Tetragonal NaLiS from first principles

This crystal was derived from NaLiTe (P42/mmc) by replacing Te by S.

The geometry is from HSE06 (VASP, 520 eV cutoff) under symmetry constraints. Values from r2SCAN (VASP), the machine-learned potential PET-MAD-S 1.6 and TPSS (VASP) follow a separate relaxation.

Computing times, on virtual CPUs of a shared Intel Xeon server
Method | k-points | One run
HSE06 (VASP) | 6×6×4 | 6.1 min on 8 CPUs
r2SCAN (VASP) | 6×6×4 | 60 s on 1 CPU
TPSS (VASP) | 6×6×4 | 56 s on 1 CPU
SCAN+rVV10 (VASP) | 6×6×4 | 82 s on 1 CPU
RS-DDH (VASP) | 3×3×2 | 38 s on 1 CPU
HSE06+BSE (VASP) | 7×7×5 | 10 min on 16 CPUs
PET-MAD-S 1.6 | n/a | under 1 s on 1 CPU
One run is the wall time to compute the 6-atom cell from scratch, at fixed geometry with those k-points, plus any analysis of its bands, orbitals and charges, which differs between methods. One run of RS-DDH (VASP) leaves out the run for its permittivity. The time of a method with +BSE in its name includes its semilocal bands and screening, but not the run whose gap it borrows.

A machine-learned potential finds that this structure, once disturbed, distorts and gains at least 30 meV per atom. The formation energy's elemental references include the S8 molecule.

The crystal is tetragonal, P42/mmc (No. 131), with a = 4.373 Å, c = 6.179 Å. Its sites are Li 2f (1/2, 1/2, 1/4); Na 2e (0, 0, 1/4); S 2c (0, 1/2, 0).

Property | Method and value
Band gap (eV) | HSE06 gives 4.15, r2SCAN gives 3.79, TPSS gives 3.21
Formation energy (eV/atom) | HSE06 gives −1.218, r2SCAN gives −1.337, PET-MAD-S 1.6 gives −1.341, TPSS gives −1.183
Volume per atom (Å³) | HSE06 gives 19.69, r2SCAN gives 19.54, PET-MAD-S 1.6 gives 19.61, TPSS gives 20.01
Bulk modulus (GPa) | PET-MAD-S 1.6 gives 35
Harmonic-mean electron mass (m_e) | r2SCAN gives 0.352, TPSS gives 0.331
Shear modulus (GPa) | PET-MAD-S 1.6 gives 16
Debye temperature from elasticity (K) | PET-MAD-S 1.6 gives 368
Highest TO phonon at Γ (cm⁻¹) | PET-MAD-S 1.6 gives 363

In HSE06 the gap is direct; the valence edge is mainly S p; the conduction edge is mainly S s and Na s. Excitons were added by the Bethe-Salpeter equation (HSE06+BSE, in VASP), on r2SCAN bands moved rigidly to the gap of HSE06. The equation's k-mesh and limited bands can put its refractive index 5% off, or 10% near the absorption edge. HSE06's gap is often 1 to 3 eV too narrow in a wide-gap crystal, and about 1 eV in a thin film, which puts the excitons too low by as much, and an index up to 15% too high. In HSE06+BSE, the mean refractive index at 589 nm is 2.22.

At 0 K, PBEsol in the program GPAW finds no imaginary vibration at the zone centre.